W3Mo3B2P2 (Amm2)

The starting structure is that of Mo3B2 (P4/mbm), with half of the B replaced by P and half of the Mo replaced by W in one ordered arrangement.

The geometry is from PBEsol (VASP, 520 eV cutoff) under symmetry constraints. Values from the machine-learned potential PET-MAD-S 1.6 and LDA (GPAW) follow a separate relaxation.

Computing times, on virtual CPUs of a shared server
Method | k-points | One run
PBEsol (VASP) | 11×5×5 | not given
LDA (GPAW) | 11×5×5 | 3 min on 2 CPUs
SCAN (VASP) | 11×5×5 | not given
PET-MAD-S 1.6 | n/a | under 1 s on 1 CPU
One run is the wall time to compute the 10-atom cell from scratch, at fixed geometry with those k-points, plus any analysis of its bands, orbitals and charges, which differs between methods.

The density of states is a broadened average over interpolated bands, and can be 20% or more from the value at the Fermi level itself. The formation energy's elemental references include orthorhombic P.

data_W3Mo3B2P2
_symmetry_space_group_name_H-M 'Amm2'
_symmetry_Int_Tables_number 38
_cell_length_a 3.071
_cell_length_b 9.76
_cell_length_c 8.438
_cell_angle_alpha 90
_cell_angle_beta 90
_cell_angle_gamma 90
loop_
_atom_site_label
_atom_site_fract_x
_atom_site_fract_y
_atom_site_fract_z
B1 0 0 0.116
B2 0 0 0.8836
P1 0 0.3614 0.0016
Mo1 0.5 0.361 0.4992
Mo2 0.5 0 0.6789
W1 0 0.2478 0.2502
W2 0.5 0 0.3195

Method | Formation energy (eV/atom) | Volume per atom (Å³) | Bulk modulus (GPa) | Density of states at E_F (states/eV per atom)
PBEsol | −0.299 | 12.65 | n/a | 0.55
PET-MAD-S 1.6 | −0.229 | 12.75 | 274 | n/a
LDA | n/a | 12.39 | n/a | 0.54

It has no band gap in PBEsol, and the states at the Fermi level are mainly Mo d and W d.

At 0 K, PET-MAD-S 1.6 finds no imaginary vibration in a supercell of 20 atoms.